Relaxed structures: NaTmS2O8

Films of NaTmS2O8 with (010) faces were cut to different thicknesses. Each has the bulk's composition, and bare surfaces. The in-plane lattice was held at the bulk's, and all atoms relaxed.

NaTmS2O8 (P21/m), spin-polarized, relaxed in PBEsol:
{"group": "P2_1/m", "cell": {"a": 4.675, "b": 6.868, "c": 9.671, "beta": 97.37}, "sites": [["Na", "2e", 0.118, 0.25, 0.3494], ["O", "2e", 0.2861, 0.75, 0.075], ["O", "2e", 0.3225, 0.25, 0.0603], ["O", "2e", 0.3402, 0.75, 0.554], ["O", "2e", 0.3572, 0.25, 0.6289], ["O", "4f", 0.1807, 0.5795, 0.3335], ["O", "4f", 0.2361, 0.5758, 0.8518], ["S", "2e", 0.3397, 0.75, 0.4033], ["S", "2e", 0.3575, 0.75, 0.9276], ["Tm", "2e", 0.1433, 0.25, 0.8238]]}

The (010) surface of NaTmS2O8 (P21/m), 3.4 Å film, spin-polarized, relaxed in PBEsol:
12
Lattice="9.6708 0.0004 0 -0.5992 4.6367 0 0 0 15.3924" pbc="T T F"
O 0.945 3.459 6.482
O 6.025 3.926 6.51
Na 2.966 0.362 7.696
Tm 7.918 0.665 7.696
O 0.364 1.405 7.696
O 5.978 1.785 7.696
S 0.331 2.934 7.696
O 4 3.156 7.696
S 5.457 3.183 7.696
O 8.481 3.19 7.696
O 0.945 3.459 8.91
O 6.025 3.926 8.882

The (010) surface of NaTmS2O8 (P21/m), 6.9 Å film, spin-polarized, relaxed in PBEsol:
24
Lattice="9.6708 0.0004 0 -0.5992 4.6367 0 0 0 18.8264" pbc="T T F"
O 5.99 4.04 6.503
O 1.001 3.845 6.57
O 0.24 1.645 7.353
O 3.904 3.204 7.522
Na 3.26 0.662 7.585
O 5.875 1.838 7.565
S 0.264 3.124 7.583
S 5.364 3.241 7.599
O 8.471 3.501 7.661
Tm 7.837 0.8 7.827
O 0.876 3.384 8.93
O 5.852 3.912 8.862
O 8.196 1.253 9.896
O 3.22 0.726 9.964
Tm 1.235 3.837 11
O 0.6 1.136 11.165
S 3.708 1.396 11.227
S 8.808 1.514 11.243
Na 5.811 3.975 11.241
O 5.167 1.433 11.304
O 3.197 2.799 11.261
O 8.831 2.992 11.474
O 3.082 0.597 12.323
O 8.071 0.792 12.256

The (010) surface of NaTmS2O8 (P21/m), 10.3 Å film, spin-polarized, relaxed in PBEsol:
36
Lattice="9.6708 0.0004 0 -0.5992 4.6367 0 0 0 22.2603" pbc="T T F"
O 6.09 3.941 6.409
O 0.99 3.699 6.591
O 3.96 3.103 7.344
O 0.314 1.526 7.51
O 5.938 1.747 7.477
S 5.413 3.145 7.479
Na 3.215 0.538 7.576
S 0.309 3.021 7.673
O 8.497 3.352 7.739
Tm 7.883 0.688 7.779
O 5.842 3.83 8.755
O 0.938 3.367 8.979
O 8.086 1.01 9.944
O 3.143 0.769 9.95
O 0.545 1.233 11.13
S 3.722 1.496 11.13
O 5.182 1.488 11.13
S 8.762 1.587 11.13
O 3.245 2.909 11.13
O 8.666 3.059 11.13
Tm 1.217 3.893 11.13
Na 5.719 3.957 11.13
O 3.143 0.769 12.31
O 8.086 1.01 12.316
O 0.938 3.367 13.281
O 5.842 3.83 13.505
Tm 7.883 0.688 14.482
O 8.497 3.352 14.522
S 0.309 3.021 14.588
Na 3.215 0.538 14.684
O 0.314 1.526 14.75
O 5.938 1.747 14.784
S 5.413 3.145 14.782
O 3.96 3.103 14.916
O 0.99 3.699 15.669
O 6.09 3.941 15.851
